Relaxed structures: La

Films of La with (0001) faces were cut to different thicknesses. Each has the bulk's composition, and bare surfaces. The in-plane lattice was held at the bulk's, and all atoms relaxed.

La (P63/mmc), relaxed in WC (GPAW):
{"group": "P6_3/mmc", "cell": {"a": 3.664, "c": 5.968}, "sites": [["La", "2c", "1/3", "2/3", 0.25]]}

The (0001) surface of La (P63/mmc), 9.1 Å film, relaxed in PBE (VASP):
3
Lattice="3.7867 0 0 -1.8933 3.2793 0 0 0 19.0713" pbc="T T F"
La 0 2.186 6.545
La 1.893 1.093 9.536
La 0 2.186 12.526

The (0001) surface of La (P63/mmc), 9.1 Å film, relaxed in WC (GPAW):
3
Lattice="3.6646 0 0 -1.8323 3.1737 0 0 0 19.0713" pbc="T T F"
La 0 2.116 6.611
La 1.832 1.058 9.536
La 0 2.116 12.46

The (0001) surface of La (P63/mmc), 12.1 Å film, relaxed in PBE (VASP):
4
Lattice="3.7867 0 0 -1.8933 3.2793 0 0 0 22.107" pbc="T T F"
La 0 2.186 6.561
La 1.893 1.093 9.429
La 0 2.186 12.678
La 1.893 1.093 15.546

The (0001) surface of La (P63/mmc), 15.2 Å film, relaxed in PBE (VASP):
5
Lattice="3.7867 0 0 -1.8933 3.2793 0 0 0 25.1427" pbc="T T F"
La 0 2.186 6.515
La 1.893 1.093 9.463
La 0 2.186 12.571
La 1.893 1.093 15.68
La 0 2.186 18.628

The (0001) surface of La (P63/mmc), 18.2 Å film, relaxed in PBE (VASP):
6
Lattice="3.7867 0 0 -1.8933 3.2793 0 0 0 28.1784" pbc="T T F"
La 0 2.186 6.524
La 1.893 1.093 9.42
La 0 2.186 12.608
La 1.893 1.093 15.57
La 0 2.186 18.759
La 1.893 1.093 21.655
